Relaxed structures: ZnSiSb2

In ZnSiSb2, one Sb atom in 32 was replaced by P, As or Se. All runs used one cell of 64 atoms, in which the atoms and the lattice relaxed.

P substituting for Sb in ZnSiSb2 (I-42d), 1 in 32, relaxed in r2SCAN (our DFT code):
{"group": "C2", "cell": {"a": 26.658, "b": 12.091, "c": 12.08, "beta": 116.82}, "sites": [["P", "2a", 0, 0.0728, 0], ["Sb", "2a", 0, 0.5646, 0], ["Sb", "2b", 0, 0.0645, 0.5], ["Sb", "2b", 0, 0.5656, 0.5], ["Sb", "4c", 0.0001, 0.3063, 0.2464], ["Sb", "4c", 0.0003, 0.8129, 0.247], ["Sb", "4c", 0.1226, 0.0619, 0.8801], ["Sb", "4c", 0.1228, 0.816, 0.122], ["Sb", "4c", 0.1233, 0.0616, 0.3731], ["Sb", "4c", 0.1233, 0.3094, 0.1232], ["Sb", "4c", 0.1247, 0.3119, 0.6229], ["Sb", "4c", 0.1251, 0.5619, 0.8784], ["Sb", "4c", 0.1252, 0.8127, 0.6232], ["Sb", "4c", 0.1253, 0.5629, 0.3776], ["Sb", "4c", 0.2497, 0.0598, 0.2497], ["Sb", "4c", 0.2498, 0.0597, 0.7506], ["Sb", "4c", 0.2499, 0.3136, 0.9999], ["Sb", "4c", 0.2499, 0.3143, 0.5006], ["Si", "4c", 0.0573, 0.1793, 0.9431], ["Si", "4c", 0.0625, 0.688, 0.9377], ["Si", "4c", 0.0626, 0.1873, 0.4372], ["Si", "4c", 0.0627, 0.6895, 0.4363], ["Si", "4c", 0.1867, 0.4346, 0.0626], ["Si", "4c", 0.187, 0.9377, 0.5601], ["Si", "4c", 0.1872, 0.9365, 0.0626], ["Si", "4c", 0.1874, 0.4374, 0.563], ["Zn", "4c", 0.0562, 0.9503, 0.1689], ["Zn", "4c", 0.0622, 0.4363, 0.6894], ["Zn", "4c", 0.0623, 0.9372, 0.6878], ["Zn", "4c", 0.0625, 0.4383, 0.1884], ["Zn", "4c", 0.186, 0.186, 0.8138], ["Zn", "4c", 0.1869, 0.6893, 0.3102], ["Zn", "4c", 0.1874, 0.1869, 0.3135], ["Zn", "4c", 0.1875, 0.6867, 0.8125]]}

P substituting for Sb in ZnSiSb2 (I-42d), 1 in 32, relaxed in PBEsol (our DFT code):
{"group": "C2", "cell": {"a": 26.533, "b": 12.027, "c": 12.016, "beta": 116.8}, "sites": [["P", "2a", 0, 0.0722, 0], ["Sb", "2a", 0, 0.564, 0], ["Sb", "2b", 0, 0.0638, 0.5], ["Sb", "2b", 0, 0.565, 0.5], ["Sb", "4c", 0.0001, 0.3069, 0.2463], ["Sb", "4c", 0.0004, 0.8138, 0.2469], ["Sb", "4c", 0.1225, 0.0618, 0.8794], ["Sb", "4c", 0.1226, 0.8163, 0.1229], ["Sb", "4c", 0.1232, 0.0612, 0.3722], ["Sb", "4c", 0.1233, 0.3094, 0.124], ["Sb", "4c", 0.1247, 0.312, 0.6238], ["Sb", "4c", 0.1251, 0.5619, 0.8778], ["Sb", "4c", 0.1253, 0.8128, 0.6241], ["Sb", "4c", 0.1254, 0.5629, 0.3771], ["Sb", "4c", 0.2496, 0.0605, 0.2496], ["Sb", "4c", 0.2497, 0.0604, 0.7506], ["Sb", "4c", 0.2499, 0.3128, 0.9998], ["Sb", "4c", 0.2499, 0.3134, 0.5007], ["Si", "4c", 0.0574, 0.1793, 0.9432], ["Si", "4c", 0.0625, 0.6882, 0.9378], ["Si", "4c", 0.0626, 0.1873, 0.4373], ["Si", "4c", 0.0628, 0.6896, 0.4363], ["Si", "4c", 0.1868, 0.4345, 0.0627], ["Si", "4c", 0.187, 0.9376, 0.56], ["Si", "4c", 0.1872, 0.9364, 0.0626], ["Si", "4c", 0.1875, 0.4374, 0.5632], ["Zn", "4c", 0.0559, 0.9509, 0.1682], ["Zn", "4c", 0.0621, 0.4364, 0.6894], ["Zn", "4c", 0.0623, 0.9371, 0.6877], ["Zn", "4c", 0.0625, 0.4385, 0.1885], ["Zn", "4c", 0.1859, 0.1857, 0.8138], ["Zn", "4c", 0.1868, 0.6894, 0.3098], ["Zn", "4c", 0.1873, 0.1867, 0.3136], ["Zn", "4c", 0.1875, 0.6865, 0.8125]]}

P substituting for Sb in ZnSiSb2 (I-42d), 1 in 32, relaxed in HSE06 (VASP):
{"group": "C2", "cell": {"a": 26.642, "b": 12.115, "c": 12.11, "beta": 116.89}, "sites": [["P", "2a", 0, 0.0745, 0], ["Sb", "2a", 0, 0.5659, 0], ["Sb", "2b", 0, 0.0659, 0.5], ["Sb", "2b", 0, 0.5669, 0.5], ["Sb", "4c", 0.0001, 0.3051, 0.2464], ["Sb", "4c", 0.0003, 0.8116, 0.2472], ["Sb", "4c", 0.1224, 0.0618, 0.8815], ["Sb", "4c", 0.1229, 0.8158, 0.1208], ["Sb", "4c", 0.1234, 0.3094, 0.122], ["Sb", "4c", 0.1234, 0.0616, 0.3747], ["Sb", "4c", 0.1247, 0.3118, 0.6216], ["Sb", "4c", 0.1251, 0.562, 0.8797], ["Sb", "4c", 0.1252, 0.8127, 0.6219], ["Sb", "4c", 0.1253, 0.5628, 0.3791], ["Sb", "4c", 0.2497, 0.0584, 0.2497], ["Sb", "4c", 0.2498, 0.0583, 0.7506], ["Sb", "4c", 0.2499, 0.315, 0.9999], ["Sb", "4c", 0.25, 0.3156, 0.5007], ["Si", "4c", 0.0573, 0.1796, 0.9432], ["Si", "4c", 0.0624, 0.6881, 0.9376], ["Si", "4c", 0.0626, 0.1873, 0.4372], ["Si", "4c", 0.0627, 0.6894, 0.4364], ["Si", "4c", 0.1867, 0.4347, 0.0626], ["Si", "4c", 0.187, 0.9377, 0.5603], ["Si", "4c", 0.1872, 0.9365, 0.0626], ["Si", "4c", 0.1874, 0.4374, 0.5631], ["Zn", "4c", 0.0564, 0.9503, 0.1694], ["Zn", "4c", 0.0622, 0.4364, 0.6894], ["Zn", "4c", 0.0623, 0.9372, 0.6877], ["Zn", "4c", 0.0626, 0.4384, 0.1885], ["Zn", "4c", 0.1859, 0.1859, 0.8139], ["Zn", "4c", 0.1868, 0.689, 0.3103], ["Zn", "4c", 0.1874, 0.1869, 0.3135], ["Zn", "4c", 0.1875, 0.6867, 0.8125]]}

As substituting for Sb in ZnSiSb2 (I-42d), 1 in 32, relaxed in r2SCAN (our DFT code):
{"group": "C2", "cell": {"a": 26.705, "b": 12.104, "c": 12.098, "beta": 116.86}, "sites": [["As", "2a", 0, 0.0695, 0], ["Sb", "2a", 0, 0.5647, 0], ["Sb", "2b", 0, 0.0647, 0.5], ["Sb", "2b", 0, 0.5652, 0.5], ["Sb", "4c", 0, 0.3076, 0.2475], ["Sb", "4c", 0.0001, 0.8119, 0.2481], ["Sb", "4c", 0.1234, 0.0621, 0.8791], ["Sb", "4c", 0.1236, 0.8148, 0.1221], ["Sb", "4c", 0.1239, 0.3105, 0.1229], ["Sb", "4c", 0.124, 0.0622, 0.3748], ["Sb", "4c", 0.1248, 0.3122, 0.6229], ["Sb", "4c", 0.1251, 0.5621, 0.878], ["Sb", "4c", 0.1252, 0.8127, 0.6229], ["Sb", "4c", 0.1252, 0.5628, 0.3775], ["Sb", "4c", 0.2498, 0.0599, 0.2498], ["Sb", "4c", 0.2499, 0.0598, 0.7504], ["Sb", "4c", 0.2499, 0.3141, 0.9999], ["Sb", "4c", 0.25, 0.3145, 0.5005], ["Si", "4c", 0.0591, 0.182, 0.9412], ["Si", "4c", 0.0625, 0.6878, 0.9376], ["Si", "4c", 0.0625, 0.1875, 0.4373], ["Si", "4c", 0.0626, 0.6887, 0.4367], ["Si", "4c", 0.187, 0.4356, 0.0625], ["Si", "4c", 0.1872, 0.9377, 0.5609], ["Si", "4c", 0.1873, 0.9369, 0.0625], ["Si", "4c", 0.1874, 0.4375, 0.5628], ["Zn", "4c", 0.0586, 0.9456, 0.1761], ["Zn", "4c", 0.0623, 0.4367, 0.6888], ["Zn", "4c", 0.0625, 0.9373, 0.6876], ["Zn", "4c", 0.0625, 0.438, 0.1881], ["Zn", "4c", 0.1865, 0.1865, 0.8133], ["Zn", "4c", 0.1871, 0.6887, 0.3109], ["Zn", "4c", 0.1874, 0.1872, 0.3131], ["Zn", "4c", 0.1875, 0.687, 0.8125]]}

As substituting for Sb in ZnSiSb2 (I-42d), 1 in 32, relaxed in PBEsol (our DFT code):
{"group": "C2", "cell": {"a": 26.582, "b": 12.04, "c": 12.034, "beta": 116.84}, "sites": [["As", "2a", 0, 0.0687, 0], ["Sb", "2a", 0, 0.564, 0], ["Sb", "2b", 0, 0.0639, 0.5], ["Sb", "2b", 0, 0.5646, 0.5], ["Sb", "4c", 0, 0.3083, 0.7525], ["Sb", "4c", 0.0002, 0.8127, 0.2481], ["Sb", "4c", 0.1234, 0.0621, 0.8784], ["Sb", "4c", 0.1235, 0.815, 0.1229], ["Sb", "4c", 0.1239, 0.3105, 0.1236], ["Sb", "4c", 0.1239, 0.062, 0.374], ["Sb", "4c", 0.1248, 0.3122, 0.6237], ["Sb", "4c", 0.1251, 0.5621, 0.8774], ["Sb", "4c", 0.1252, 0.8127, 0.6238], ["Sb", "4c", 0.1253, 0.5628, 0.3769], ["Sb", "4c", 0.2498, 0.0607, 0.2498], ["Sb", "4c", 0.2498, 0.0605, 0.7504], ["Sb", "4c", 0.2499, 0.3132, 0.9998], ["Sb", "4c", 0.25, 0.3137, 0.5005], ["Si", "4c", 0.0592, 0.182, 0.9412], ["Si", "4c", 0.0625, 0.6879, 0.9376], ["Si", "4c", 0.0625, 0.1875, 0.4374], ["Si", "4c", 0.0627, 0.6888, 0.4368], ["Si", "4c", 0.187, 0.4355, 0.0626], ["Si", "4c", 0.1872, 0.9376, 0.5609], ["Si", "4c", 0.1873, 0.9368, 0.0625], ["Si", "4c", 0.1875, 0.4375, 0.5629], ["Zn", "4c", 0.0584, 0.9458, 0.1759], ["Zn", "4c", 0.0623, 0.4368, 0.6888], ["Zn", "4c", 0.0624, 0.9373, 0.6876], ["Zn", "4c", 0.0625, 0.4381, 0.1882], ["Zn", "4c", 0.1865, 0.1863, 0.8133], ["Zn", "4c", 0.187, 0.6887, 0.3107], ["Zn", "4c", 0.1874, 0.1872, 0.3131], ["Zn", "4c", 0.1875, 0.6869, 0.8125]]}

As substituting for Sb in ZnSiSb2 (I-42d), 1 in 32, relaxed in HSE06 (VASP):
{"group": "C2", "cell": {"a": 26.687, "b": 12.126, "c": 12.127, "beta": 116.93}, "sites": [["As", "2b", 0, 0.6961, 0.5], ["Sb", "2a", 0, 0.1916, 0], ["Sb", "2a", 0, 0.691, 0], ["Sb", "2b", 0, 0.191, 0.5], ["Sb", "4c", 0.0001, 0.9314, 0.7476], ["Sb", "4c", 0.0001, 0.4355, 0.7482], ["Sb", "4c", 0.1233, 0.6871, 0.3805], ["Sb", "4c", 0.1236, 0.4397, 0.6208], ["Sb", "4c", 0.1239, 0.9355, 0.6217], ["Sb", "4c", 0.124, 0.6872, 0.8763], ["Sb", "4c", 0.1248, 0.9372, 0.1215], ["Sb", "4c", 0.1251, 0.1871, 0.3794], ["Sb", "4c", 0.1252, 0.4376, 0.1216], ["Sb", "4c", 0.1252, 0.1877, 0.8789], ["Sb", "4c", 0.2498, 0.6836, 0.7498], ["Sb", "4c", 0.2499, 0.6835, 0.2504], ["Sb", "4c", 0.2499, 0.9404, 0.4999], ["Sb", "4c", 0.25, 0.4408, 0.9995], ["Si", "4c", 0.0591, 0.8072, 0.4412], ["Si", "4c", 0.0624, 0.3128, 0.4376], ["Si", "4c", 0.0625, 0.8125, 0.9373], ["Si", "4c", 0.0626, 0.3137, 0.9368], ["Si", "4c", 0.187, 0.0606, 0.5626], ["Si", "4c", 0.1872, 0.5626, 0.061], ["Si", "4c", 0.1873, 0.5619, 0.5625], ["Si", "4c", 0.1875, 0.0624, 0.0629], ["Zn", "4c", 0.0586, 0.5707, 0.6763], ["Zn", "4c", 0.0623, 0.0618, 0.1887], ["Zn", "4c", 0.0625, 0.5624, 0.1876], ["Zn", "4c", 0.0626, 0.063, 0.6881], ["Zn", "4c", 0.1864, 0.8115, 0.3132], ["Zn", "4c", 0.187, 0.3135, 0.8109], ["Zn", "4c", 0.1875, 0.8122, 0.8132], ["Zn", "4c", 0.1875, 0.312, 0.3125]]}

Se substituting for Sb in ZnSiSb2 (I-42d), 1 in 32, relaxed in r2SCAN (our DFT code):
{"group": "C2", "cell": {"a": 26.734, "b": 12.081, "c": 12.131, "beta": 116.54}, "sites": [["Sb", "2a", 0, 0.8105, 0], ["Sb", "2b", 0, 0.3106, 0.5], ["Sb", "2b", 0, 0.8078, 0.5], ["Sb", "4c", 0.0009, 0.5621, 0.2484], ["Sb", "4c", 0.0011, 0.067, 0.2502], ["Sb", "4c", 0.1234, 0.3108, 0.8741], ["Sb", "4c", 0.1239, 0.5589, 0.1276], ["Sb", "4c", 0.1242, 0.8135, 0.8741], ["Sb", "4c", 0.1242, 0.0659, 0.1297], ["Sb", "4c", 0.1249, 0.0617, 0.6279], ["Sb", "4c", 0.1252, 0.8122, 0.3728], ["Sb", "4c", 0.1253, 0.5627, 0.6306], ["Sb", "4c", 0.1279, 0.3147, 0.3824], ["Sb", "4c", 0.249, 0.8144, 0.2459], ["Sb", "4c", 0.2497, 0.0611, 0.4989], ["Sb", "4c", 0.2499, 0.8149, 0.75], ["Sb", "4c", 0.25, 0.5602, 0.0004], ["Se", "2a", 0, 0.2971, 0], ["Si", "4c", 0.0621, 0.1874, 0.687], ["Si", "4c", 0.0623, 0.6867, 0.6903], ["Si", "4c", 0.0626, 0.6882, 0.1874], ["Si", "4c", 0.0644, 0.1958, 0.1947], ["Si", "4c", 0.187, 0.4366, 0.8152], ["Si", "4c", 0.1872, 0.9373, 0.813], ["Si", "4c", 0.1873, 0.9384, 0.3117], ["Si", "4c", 0.1883, 0.4378, 0.3152], ["Zn", "4c", 0.0591, 0.433, 0.9411], ["Zn", "4c", 0.062, 0.9417, 0.9387], ["Zn", "4c", 0.0624, 0.9375, 0.4375], ["Zn", "4c", 0.0632, 0.4395, 0.4402], ["Zn", "4c", 0.1858, 0.6854, 0.0607], ["Zn", "4c", 0.1873, 0.6877, 0.5633], ["Zn", "4c", 0.1875, 0.1871, 0.0635], ["Zn", "4c", 0.1891, 0.1867, 0.5682]]}

Se substituting for Sb in ZnSiSb2 (I-42d), 1 in 32, relaxed in PBEsol (our DFT code):
{"group": "C2", "cell": {"a": 26.631, "b": 12.042, "c": 12.062, "beta": 116.7}, "sites": [["Sb", "2a", 0, 0.8113, 0], ["Sb", "2b", 0, 0.3113, 0.5], ["Sb", "2b", 0, 0.8096, 0.5], ["Sb", "4c", 0.0003, 0.0655, 0.2493], ["Sb", "4c", 0.0009, 0.562, 0.2489], ["Sb", "4c", 0.1234, 0.3113, 0.8749], ["Sb", "4c", 0.124, 0.5599, 0.1266], ["Sb", "4c", 0.1244, 0.0651, 0.1276], ["Sb", "4c", 0.1248, 0.813, 0.8749], ["Sb", "4c", 0.1248, 0.0621, 0.6267], ["Sb", "4c", 0.1252, 0.8126, 0.3737], ["Sb", "4c", 0.1254, 0.5628, 0.6296], ["Sb", "4c", 0.1263, 0.3147, 0.3778], ["Sb", "4c", 0.2498, 0.8132, 0.2479], ["Sb", "4c", 0.2498, 0.0618, 0.4991], ["Sb", "4c", 0.2498, 0.8141, 0.75], ["Sb", "4c", 0.2499, 0.0609, 0.9994], ["Se", "2a", 0, 0.3009, 0], ["Si", "4c", 0.0622, 0.1875, 0.6872], ["Si", "4c", 0.0624, 0.6869, 0.6899], ["Si", "4c", 0.0627, 0.6883, 0.1876], ["Si", "4c", 0.0629, 0.1931, 0.1901], ["Si", "4c", 0.187, 0.4365, 0.8149], ["Si", "4c", 0.1872, 0.9374, 0.8127], ["Si", "4c", 0.1876, 0.9381, 0.312], ["Si", "4c", 0.1882, 0.438, 0.3141], ["Zn", "4c", 0.0594, 0.4342, 0.9405], ["Zn", "4c", 0.0624, 0.9376, 0.4372], ["Zn", "4c", 0.0625, 0.9396, 0.9387], ["Zn", "4c", 0.063, 0.4393, 0.44], ["Zn", "4c", 0.1865, 0.6856, 0.0619], ["Zn", "4c", 0.1872, 0.6876, 0.563], ["Zn", "4c", 0.1876, 0.1873, 0.063], ["Zn", "4c", 0.188, 0.1869, 0.5646]]}

Se substituting for Sb in ZnSiSb2 (I-42d), 1 in 32, relaxed in HSE06 (VASP):
{"group": "C2", "cell": {"a": 26.731, "b": 12.112, "c": 12.156, "beta": 116.63}, "sites": [["Sb", "2a", 0, 0.4314, 0], ["Sb", "2a", 0, 0.9343, 0], ["Sb", "2b", 0, 0.4342, 0.5], ["Sb", "4c", 0.0009, 0.1885, 0.7485], ["Sb", "4c", 0.0011, 0.6932, 0.7501], ["Sb", "4c", 0.1234, 0.9361, 0.3727], ["Sb", "4c", 0.1239, 0.184, 0.629], ["Sb", "4c", 0.1242, 0.4384, 0.3725], ["Sb", "4c", 0.1243, 0.6907, 0.6307], ["Sb", "4c", 0.1248, 0.6868, 0.1292], ["Sb", "4c", 0.1252, 0.4374, 0.8713], ["Sb", "4c", 0.1254, 0.1876, 0.1317], ["Sb", "4c", 0.1278, 0.9397, 0.8806], ["Sb", "4c", 0.2491, 0.4408, 0.7461], ["Sb", "4c", 0.2496, 0.6848, 0.9989], ["Sb", "4c", 0.2498, 0.4412, 0.2499], ["Sb", "4c", 0.25, 0.6839, 0.4994], ["Se", "2b", 0, 0.92, 0.5], ["Si", "4c", 0.0621, 0.8125, 0.1871], ["Si", "4c", 0.0623, 0.3116, 0.1901], ["Si", "4c", 0.0626, 0.3132, 0.6874], ["Si", "4c", 0.0642, 0.8205, 0.6939], ["Si", "4c", 0.187, 0.0617, 0.3152], ["Si", "4c", 0.1872, 0.5623, 0.3129], ["Si", "4c", 0.1873, 0.5634, 0.8116], ["Si", "4c", 0.1883, 0.0629, 0.8151], ["Zn", "4c", 0.0591, 0.0582, 0.4411], ["Zn", "4c", 0.062, 0.5663, 0.4386], ["Zn", "4c", 0.0624, 0.5626, 0.9374], ["Zn", "4c", 0.0632, 0.0643, 0.9401], ["Zn", "4c", 0.1859, 0.3106, 0.5607], ["Zn", "4c", 0.1873, 0.3128, 0.063], ["Zn", "4c", 0.1876, 0.8123, 0.5634], ["Zn", "4c", 0.189, 0.8117, 0.0679]]}
